Relaxed structures: Ga2S3

Films of Ga2S3 with (11-20) faces were cut to different thicknesses. Each has the bulk's composition, and bare surfaces. The in-plane lattice was held at the bulk's, and all atoms relaxed.

The (11-20) surface of Ga2S3 (R-3c), 6.2 Å film, relaxed in PBE:
20
Lattice="9.102 0.0002 0 -0.6286 6.6248 0 0 0 18.579" pbc="T T F"
S 6.512 3.313 6.644
S 3.369 1.179 6.671
S 0.553 5.446 6.671
Ga 1.305 1 7.908
Ga 5.195 1.969 7.942
Ga 7.829 4.656 7.942
Ga 2.617 5.625 7.908
S 8.187 0.705 8.416
S 4.838 5.92 8.416
S 1.961 3.312 8.746
S 2.275 0 9.833
S 5.152 2.608 10.163
S 7.872 4.017 10.163
Ga 8.143 1.344 10.637
Ga 4.881 5.281 10.637
Ga 2.932 2.313 10.671
Ga 0.991 4.312 10.671
S 6.826 0 11.935
S 0.867 2.134 11.908
S 3.055 4.491 11.908

The (11-20) surface of Ga2S3 (R-3c), 9.3 Å film, relaxed in PBE:
30
Lattice="9.102 0.0002 0 -0.6286 6.6248 0 0 0 21.6841" pbc="T T F"
S 6.512 3.313 6.262
S 4.022 0.598 6.518
S -0.099 6.027 6.518
Ga 5.68 1.75 7.644
Ga 7.345 4.875 7.644
Ga 0.921 1.076 8.028
Ga 3.001 5.549 8.028
S 1.961 3.312 8.725
S 7.902 1.063 8.807
S 5.123 5.562 8.807
S 2.275 0 9.633
S 5.207 2.266 9.943
S 7.818 4.359 9.943
Ga 3.014 2.055 10.806
Ga 0.908 4.57 10.806
Ga 7.565 2.055 10.878
Ga 5.459 4.57 10.878
S 0.656 2.266 11.741
S 3.267 4.359 11.741
S 6.826 0 12.051
S 3.351 1.063 12.877
S 0.572 5.562 12.877
S 6.512 3.313 12.959
Ga 5.472 1.076 13.656
Ga 7.552 5.549 13.656
Ga 1.129 1.75 14.04
Ga 2.794 4.875 14.04
S 8.573 0.598 15.166
S 4.452 6.027 15.166
S 1.961 3.312 15.422

The (11-20) surface of Ga2S3 (R-3c), 12.4 Å film, relaxed in PBE:
40
Lattice="9.102 0.0002 0 -0.6286 6.6248 0 0 0 24.7892" pbc="T T F"
S 6.512 3.313 5.932
S 3.162 1.671 6.456
S 0.76 4.954 6.456
Ga 4.809 2.991 7.353
Ga 8.216 3.634 7.353
S 8.432 1.246 7.903
S 4.593 5.38 7.903
Ga 1.58 1.409 8.028
Ga 2.343 5.215 8.028
S 1.961 3.312 9.31
S 5.224 2.504 9.684
S 7.8 4.121 9.684
S 2.275 0 9.778
Ga 7.772 1.679 10.154
Ga 5.252 4.946 10.154
Ga 3.264 2.095 10.979
Ga 0.658 4.53 10.979
S 6.826 0 11.399
S 0.579 2.174 11.735
S 3.343 4.451 11.735
S 3.658 1.139 13.054
S 0.265 5.486 13.054
S 6.512 3.313 13.39
Ga 0.972 1.217 13.81
Ga 2.95 5.408 13.81
Ga 5.567 1.633 14.635
Ga 7.458 4.992 14.635
S 1.961 3.312 15.012
S 8.114 0.809 15.105
S 4.91 5.816 15.105
S 2.275 0 15.48
Ga 2.657 1.903 16.761
Ga 1.265 4.722 16.761
S 4.907 2.067 16.887
S 8.117 4.558 16.887
Ga 8.53 0.322 17.436
Ga 4.494 6.303 17.436
S 1.074 1.641 18.334
S 2.848 4.984 18.334
S 6.826 0 18.858
